Crystal record: Mn2IrB2 (Cmmm)

This crystal was modelled from Mn2CoB2 (Cmmm) by replacing Co by Ir.

Our DFT code relaxed the cell in r2SCAN, with our DFT code's soft PAW datasets, plane waves to 500 eV, Gaussian smearing of 0.1 eV. A copy was also relaxed with the hybrid HSE06 (our DFT code) and PBEsol (our DFT code).

Computing times, on virtual CPUs of a shared AMD EPYC server
Method | k-points | One run
r2SCAN (our DFT code) | 13×13×13 | 2.8 min on 1 CPU
PBEsol (our DFT code) | 13×13×13 | 72 s on 1 CPU
MGGAC (VASP) | 13×13×13 | not given
r2SCAN+rVV10 (our DFT code) | 13×13×13 | 90 s on 1 CPU
HSE06 (our DFT code) | 11×11×11 | 2.2 min on 12 CPUs
PBEsol+DMFT (w2dynamics) | 14×14×14 | not given
One run is the wall time to compute the 5-atom cell from scratch, at fixed geometry with those k-points, plus any analysis of its bands, orbitals and charges, which differs between methods. DMFT's k-points and times are for primitive cells, which can have fewer atoms, and one run covers its bands and all the iterations of its loop.

r2SCAN tends to overstate a metal's moments. The formation energy's elemental references include antiferromagnetic fcc Mn. HSE06 tends to make a metal's bands too wide and its moments too large, so a GGA is often nearer to measurement. The density of states is a broadened average over interpolated bands, and can be 20% or more from the value at the Fermi level itself. Bulk Mn2IrB2 was computed with parallel spins. At its relaxed geometry under PBEsol, the lower of two antiparallel starts ends within 15 meV per magnetic atom, so the true order is left open. That test may not hold for r2SCAN, which finds much larger moments.

The crystal is orthorhombic (Cmmm). Its primitive cell in fractional coordinates:
a, b, c = 5.673, 5.673, 3.093 Å; α, β, γ = 90°, 90°, 149.62°
B 0.7053 0.2947 0.5
B 0.2947 0.7053 0.5
Mn 0.8549 0.1451 0
Mn 0.1451 0.8549 0
Ir 0.5 0.5 0.5

Property | r2SCAN | HSE06 | PBEsol
Formation energy (eV/atom) | −0.415 | −0.284 | −0.388
Spin moment per atom (μB) | 1.31 | 1.55 | 0.72
Volume per atom (Å³) | 10.07 | 10.61 | 9.34
Bulk modulus (GPa) | n/a | n/a | 279
Density of states at E_F (states/eV per atom) | 0.40 | 0.22 | 0.73
Shear modulus (GPa) | n/a | n/a | 159

It has no band gap in r2SCAN, and the states at the Fermi level are mainly Mn d and Ir d. It has none in HSE06 either. The machine-learned potential PET-OMat-S disagrees on the bulk modulus, giving 203 GPa. Dynamical mean-field theory (PBEsol+DMFT in w2dynamics; U = 6 eV and J = 0.76 eV on Mn d) describes the paramagnet at 600 K. Such results depend on U and J. The paramagnet is a bad metal, in which d electrons of Mn scatter too strongly to form quasiparticles, so it has no mass enhancement. It has unscreened d moments of up to 2.2 μB.

At 0 K, r2SCAN finds no imaginary vibration at the zone centre.